Relaxed structures: Cs2PdI2Br4

One point defect at a time was put into Cs2PdI2Br4: I-on-Br antisite; I-on-Pd antisite; Cs vacancy. The perfect cell has 36 atoms. Its lattice was held, and the atoms relaxed.

Cs2PdI2Br4 (I4/mmm), relaxed in r2SCAN:
{"group": "I4/mmm", "cell": {"a": 8.567, "c": 9.028}, "sites": [["Br", "8h", 0.203, 0.203, 0], ["Cs", "4d", 0, 0.5, 0.25], ["I", "4e", 0, 0, 0.3423], ["Pd", "2a", 0, 0, 0]]}

Cs2PdI2Br4 (I4/mmm), relaxed in PBEsol:
{"group": "I4/mmm", "cell": {"a": 8.357, "c": 8.844}, "sites": [["Br", "8h", 0.2066, 0.2066, 0], ["Cs", "4d", 0, 0.5, 0.25], ["I", "4e", 0, 0, 0.3374], ["Pd", "2a", 0, 0, 0]]}

A neutral I-on-Br antisite in Cs2PdI2Br4 (I4/mmm), 36-atom cell, relaxed in r2SCAN:
{"group": "Imm2", "cell": {"a": 12.116, "b": 18.057, "c": 12.116}, "sites": [["Br", "2a", 0, 0, 0.707], ["Br", "2b", 0, 0.5, 0.298], ["Br", "2b", 0, 0.5, 0.7042], ["Br", "4c", 0.2031, 0.5, 0.5012], ["Br", "4c", 0.2036, 0, 0.5018], ["Br", "4d", 0, 0.2482, 0.7972], ["Br", "4d", 0, 0.2491, 0.2034], ["Br", "8e", 0.2031, 0.2499, 0.0004], ["Cs", "8e", 0.242, 0.3724, 0.7495], ["Cs", "8e", 0.2497, 0.3757, 0.2504], ["I", "2a", 0, 0, 0.288], ["I", "4d", 0, 0.0791, 0.9942], ["I", "4d", 0, 0.1708, 0.499], ["I", "4d", 0, 0.329, 0.5007], ["I", "4d", 0, 0.421, 0.0011], ["Pd", "2a", 0, 0, 0.5027], ["Pd", "2b", 0, 0.5, 0.501], ["Pd", "4d", 0, 0.2495, 0.0005]]}

A neutral I-on-Br antisite in Cs2PdI2Br4 (I4/mmm), 36-atom cell, relaxed in PBEsol:
{"group": "Imm2", "cell": {"a": 11.819, "b": 17.689, "c": 11.819}, "sites": [["Br", "2a", 0, 0, 0.2881], ["Br", "2b", 0, 0.5, 0.292], ["Br", "2b", 0, 0.5, 0.7053], ["Br", "4c", 0.2067, 0.5, 0.4986], ["Br", "4c", 0.2071, 0, 0.4979], ["Br", "4d", 0, 0.2476, 0.2069], ["Br", "4d", 0, 0.249, 0.7936], ["Br", "8e", 0.2066, 0.2499, 0.9999], ["Cs", "8e", 0.2417, 0.3725, 0.2504], ["Cs", "8e", 0.2495, 0.3757, 0.7497], ["I", "2a", 0, 0, 0.7144], ["I", "4d", 0, 0.0815, 0.0036], ["I", "4d", 0, 0.1683, 0.504], ["I", "4d", 0, 0.3313, 0.4996], ["I", "4d", 0, 0.4185, 0.9986], ["Pd", "2a", 0, 0, 0.4961], ["Pd", "2b", 0, 0.5, 0.4987], ["Pd", "4d", 0, 0.2495, 0]]}

A neutral I-on-Pd antisite in Cs2PdI2Br4 (I4/mmm), 36-atom cell, relaxed in r2SCAN:
{"group": "I4/mmm", "cell": {"a": 12.116, "c": 18.057}, "sites": [["Br", "8i", 0, 0.224, 0], ["Br", "8j", 0, 0.204, 0.5], ["Br", "16n", 0, 0.295, 0.2483], ["Cs", "16m", 0.2436, 0.2436, 0.373], ["I", "2a", 0, 0, 0], ["I", "4e", 0, 0, 0.1834], ["I", "4e", 0, 0, 0.3379], ["I", "8g", 0, 0.5, 0.0902], ["Pd", "2b", 0, 0, 0.5], ["Pd", "4d", 0, 0.5, 0.25]]}

A neutral I-on-Pd antisite in Cs2PdI2Br4 (I4/mmm), 36-atom cell, relaxed in PBEsol:
{"group": "I4/mmm", "cell": {"a": 11.819, "c": 17.689}, "sites": [["Br", "8i", 0, 0.2294, 0], ["Br", "8j", 0, 0.2078, 0.5], ["Br", "16n", 0, 0.2916, 0.2479], ["Cs", "16m", 0.2439, 0.2439, 0.3732], ["I", "2a", 0, 0, 0], ["I", "4e", 0, 0, 0.1804], ["I", "4e", 0, 0, 0.3391], ["I", "8g", 0, 0.5, 0.0909], ["Pd", "2b", 0, 0, 0.5], ["Pd", "4d", 0, 0.5, 0.25]]}

A neutral Cs vacancy in Cs2PdI2Br4 (I4/mmm), 36-atom cell, relaxed in r2SCAN:
{"group": "I-42m", "cell": {"a": 12.116, "c": 18.057}, "sites": [["Br", "16j", 0.0392, 0.2432, 0.6268], ["Br", "16j", 0.0551, 0.2583, 0.1262], ["Cs", "2b", 0, 0, 0.5], ["Cs", "4c", 0, 0.5, 0], ["Cs", "4d", 0, 0.5, 0.25], ["Cs", "4e", 0, 0, 0.2336], ["I", "8i", 0.2419, 0.2419, 0.9497], ["I", "8i", 0.2443, 0.2443, 0.7922], ["Pd", "8i", 0.2423, 0.2423, 0.6285]]}

A neutral Cs vacancy in Cs2PdI2Br4 (I4/mmm), 36-atom cell, relaxed in PBEsol:
{"group": "I-42m", "cell": {"a": 11.819, "c": 17.689}, "sites": [["Br", "16j", 0.037, 0.2444, 0.1265], ["Br", "16j", 0.0503, 0.2569, 0.625], ["Cs", "2a", 0, 0, 0], ["Cs", "4c", 0, 0.5, 0], ["Cs", "4d", 0, 0.5, 0.25], ["Cs", "4e", 0, 0, 0.2649], ["I", "8i", 0.2433, 0.2433, 0.4557], ["I", "8i", 0.2456, 0.2456, 0.2936], ["Pd", "8i", 0.2435, 0.2435, 0.1261]]}
